Relaxed structures: Hf7AlC2N2

Hydrostatic pressure was applied to Hf7AlC2N2. The atoms and the lattice relaxed at each pressure.

Hf7AlC2N2 (Pmm2), at 4 GPa, relaxed in r2SCAN (VASP):
{"group": "Pmm2", "cell": {"a": 3.247, "b": 7.537, "c": 7.323}, "sites": [["Al", "1d", 0.5, 0.5, 0.6936], ["C", "1b", 0, 0.5, 0.5205], ["C", "1c", 0.5, 0, 0.5048], ["Hf", "1c", 0.5, 0, 0.2045], ["Hf", "1c", 0.5, 0, 0.8017], ["Hf", "1d", 0.5, 0.5, 0.2916], ["Hf", "2g", 0, 0.2062, 0.5102], ["Hf", "2g", 0, 0.2971, 0.9926], ["N", "1a", 0, 0, 0.009], ["N", "1d", 0.5, 0.5, 0.9687]]}

Hf7AlC2N2 (Pmm2), at 4 GPa, relaxed in PBEsol (VASP):
{"group": "Pmm2", "cell": {"a": 3.228, "b": 7.497, "c": 7.296}, "sites": [["Al", "1d", 0.5, 0.5, 0.6948], ["C", "1b", 0, 0.5, 0.5154], ["C", "1c", 0.5, 0, 0.5048], ["Hf", "1c", 0.5, 0, 0.2047], ["Hf", "1c", 0.5, 0, 0.8014], ["Hf", "1d", 0.5, 0.5, 0.2928], ["Hf", "2g", 0, 0.2059, 0.5094], ["Hf", "2g", 0, 0.297, 0.9928], ["N", "1a", 0, 0, 0.008], ["N", "1d", 0.5, 0.5, 0.9736]]}

Hf7AlC2N2 (Pmm2), at 8 GPa, relaxed in r2SCAN (VASP):
{"group": "Pmm2", "cell": {"a": 3.23, "b": 7.493, "c": 7.271}, "sites": [["Al", "1d", 0.5, 0.5, 0.6942], ["C", "1b", 0, 0.5, 0.521], ["C", "1c", 0.5, 0, 0.5046], ["Hf", "1c", 0.5, 0, 0.2046], ["Hf", "1c", 0.5, 0, 0.8015], ["Hf", "1d", 0.5, 0.5, 0.2915], ["Hf", "2g", 0, 0.2064, 0.51], ["Hf", "2g", 0, 0.2969, 0.9924], ["N", "1a", 0, 0, 0.0088], ["N", "1d", 0.5, 0.5, 0.9689]]}

Hf7AlC2N2 (Pmm2), at 8 GPa, relaxed in PBEsol (VASP):
{"group": "Pmm2", "cell": {"a": 3.211, "b": 7.454, "c": 7.243}, "sites": [["Al", "1d", 0.5, 0.5, 0.6954], ["C", "1b", 0, 0.5, 0.5163], ["C", "1c", 0.5, 0, 0.5047], ["Hf", "1c", 0.5, 0, 0.2048], ["Hf", "1c", 0.5, 0, 0.8013], ["Hf", "1d", 0.5, 0.5, 0.2926], ["Hf", "2g", 0, 0.2061, 0.5093], ["Hf", "2g", 0, 0.2968, 0.9926], ["N", "1a", 0, 0, 0.0079], ["N", "1d", 0.5, 0.5, 0.9734]]}

Hf7AlC2N2 (Pmm2), at 12 GPa, relaxed in r2SCAN (VASP):
{"group": "Pmm2", "cell": {"a": 3.213, "b": 7.452, "c": 7.223}, "sites": [["Al", "1d", 0.5, 0.5, 0.6946], ["C", "1b", 0, 0.5, 0.5214], ["C", "1c", 0.5, 0, 0.5045], ["Hf", "1c", 0.5, 0, 0.2048], ["Hf", "1c", 0.5, 0, 0.8014], ["Hf", "1d", 0.5, 0.5, 0.2914], ["Hf", "2g", 0, 0.2066, 0.5099], ["Hf", "2g", 0, 0.2968, 0.9922], ["N", "1a", 0, 0, 0.0087], ["N", "1d", 0.5, 0.5, 0.9691]]}

Hf7AlC2N2 (Pmm2), at 12 GPa, relaxed in PBEsol (VASP):
{"group": "Pmm2", "cell": {"a": 3.194, "b": 7.414, "c": 7.195}, "sites": [["Al", "1d", 0.5, 0.5, 0.6958], ["C", "1b", 0, 0.5, 0.517], ["C", "1c", 0.5, 0, 0.5045], ["Hf", "1c", 0.5, 0, 0.2049], ["Hf", "1c", 0.5, 0, 0.8011], ["Hf", "1d", 0.5, 0.5, 0.2924], ["Hf", "2g", 0, 0.2063, 0.5092], ["Hf", "2g", 0, 0.2966, 0.9924], ["N", "1a", 0, 0, 0.0077], ["N", "1d", 0.5, 0.5, 0.9733]]}

Hf7AlC2N2 (Pmm2), at 16 GPa, relaxed in r2SCAN (VASP):
{"group": "Pmm2", "cell": {"a": 3.197, "b": 7.414, "c": 7.178}, "sites": [["Al", "1d", 0.5, 0.5, 0.6951], ["C", "1b", 0, 0.5, 0.5219], ["C", "1c", 0.5, 0, 0.5044], ["Hf", "1c", 0.5, 0, 0.2048], ["Hf", "1c", 0.5, 0, 0.8012], ["Hf", "1d", 0.5, 0.5, 0.2913], ["Hf", "2g", 0, 0.2068, 0.5097], ["Hf", "2g", 0, 0.2966, 0.9921], ["N", "1a", 0, 0, 0.0085], ["N", "1d", 0.5, 0.5, 0.9692]]}

Hf7AlC2N2 (Pmm2), at 16 GPa, relaxed in PBEsol (VASP):
{"group": "Pmm2", "cell": {"a": 3.178, "b": 7.377, "c": 7.15}, "sites": [["Al", "1d", 0.5, 0.5, 0.6962], ["C", "1b", 0, 0.5, 0.5177], ["C", "1c", 0.5, 0, 0.5044], ["Hf", "1c", 0.5, 0, 0.2049], ["Hf", "1c", 0.5, 0, 0.8009], ["Hf", "1d", 0.5, 0.5, 0.2923], ["Hf", "2g", 0, 0.2065, 0.5091], ["Hf", "2g", 0, 0.2964, 0.9922], ["N", "1a", 0, 0, 0.0076], ["N", "1d", 0.5, 0.5, 0.9732]]}
